Crystal record: PbGe3Se6 (Pm)

PbGe3Se6 was built from Ge2Se3 (R-3m) by replacing 25% of the Ge by Pb in an ordered pattern.

Structure relaxed by rev-vdW-DF2 in the program VASP.

Computing times, on virtual CPUs of a shared Intel Xeon server
Method | k-points | One run
rev-vdW-DF2 (VASP) | 12×7×5 | 2.9 min on 8 CPUs
HSE06 (VASP) | 7×4×3 | 64 min on 16 CPUs
One run is the wall time to compute the 10-atom cell from scratch, at fixed geometry with those k-points, plus any analysis of its bands, orbitals and charges, which differs between methods.

The density of states is a broadened average over interpolated bands, and can be 20% or more from the value at the Fermi level itself.

Formation energy (eV/atom): rev-vdW-DF2 gives −0.204
Volume per atom (Å³): rev-vdW-DF2 gives 23.83
Density of states within 0.4 eV of E_F (states/eV per atom): rev-vdW-DF2 gives 0.44

It has no band gap in rev-vdW-DF2, and the states at the Fermi level are mainly Se p and Ge s.

data_PbGe3Se6
_symmetry_space_group_name_H-M 'Pm'
_symmetry_Int_Tables_number 6
_cell_length_a 6.657
_cell_length_b 3.814
_cell_length_c 9.567
_cell_angle_alpha 90
_cell_angle_beta 101.12
_cell_angle_gamma 90
loop_
_atom_site_label
_atom_site_fract_x
_atom_site_fract_y
_atom_site_fract_z
Pb1 0.1043 0.5 0.808
Ge1 0.5791 0 0.7795
Ge2 0.9068 0.5 0.2104
Ge3 0.3966 0 0.1849
Se1 0.0018 0 0.0349
Se2 0.5227 0.5 0.0215
Se3 0.7709 0 0.3548
Se4 0.2864 0.5 0.3465
Se5 0.23 0 0.6223
Se6 0.7015 0.5 0.6371